Relaxed structures: FeCoSn4

In FeCoSn4, every Fe atom was replaced by Ni, Cu or Os. Each began in the structure of FeCoSn4, and the atoms and the lattice relaxed within its symmetry.

FeCoSn4 (I422), spin-polarized, relaxed in PBEsol (GPAW):
{"group": "I422", "cell": {"a": 6.316, "c": 5.375}, "sites": [["Co", "2b", 0, 0, 0.5], ["Fe", "2a", 0, 0, 0], ["Sn", "8j", 0.1656, 0.3344, 0.25]]}

FeCoSn4 (I422), spin-polarized, relaxed in optB86b-vdW (VASP):
{"group": "I422", "cell": {"a": 6.368, "c": 5.428}, "sites": [["Co", "2b", 0, 0, 0.5], ["Fe", "2a", 0, 0, 0], ["Sn", "8j", 0.1658, 0.3342, 0.25]]}

NiCoSn4 (I422), relaxed in optB86b-vdW (VASP):
{"group": "I422", "cell": {"a": 6.364, "c": 5.485}, "sites": [["Co", "2b", 0, 0, 0.5], ["Ni", "2a", 0, 0, 0], ["Sn", "8j", 0.1662, 0.3338, 0.25]]}

NiCoSn4 (I422), relaxed in r2SCAN (VASP):
{"group": "I422", "cell": {"a": 6.336, "c": 5.479}, "sites": [["Co", "2b", 0, 0, 0.5], ["Ni", "2a", 0, 0, 0], ["Sn", "8j", 0.1667, 0.3333, 0.25]]}

CuCoSn4 (I422), relaxed in optB86b-vdW (VASP):
{"group": "I422", "cell": {"a": 6.485, "c": 5.528}, "sites": [["Co", "2b", 0, 0, 0.5], ["Cu", "2a", 0, 0, 0], ["Sn", "8j", 0.1653, 0.3347, 0.25]]}

CuCoSn4 (I422), relaxed in r2SCAN (VASP):
{"group": "I422", "cell": {"a": 6.451, "c": 5.532}, "sites": [["Co", "2b", 0, 0, 0.5], ["Cu", "2a", 0, 0, 0], ["Sn", "8j", 0.166, 0.334, 0.25]]}

OsCoSn4 (I422), relaxed in optB86b-vdW (VASP):
{"group": "I422", "cell": {"a": 6.424, "c": 5.539}, "sites": [["Co", "2b", 0, 0, 0.5], ["Os", "2a", 0, 0, 0], ["Sn", "8j", 0.1616, 0.3384, 0.25]]}

OsCoSn4 (I422), relaxed in r2SCAN (VASP):
{"group": "I422", "cell": {"a": 6.41, "c": 5.538}, "sites": [["Co", "2b", 0, 0, 0.5], ["Os", "2a", 0, 0, 0], ["Sn", "8j", 0.1621, 0.3379, 0.25]]}
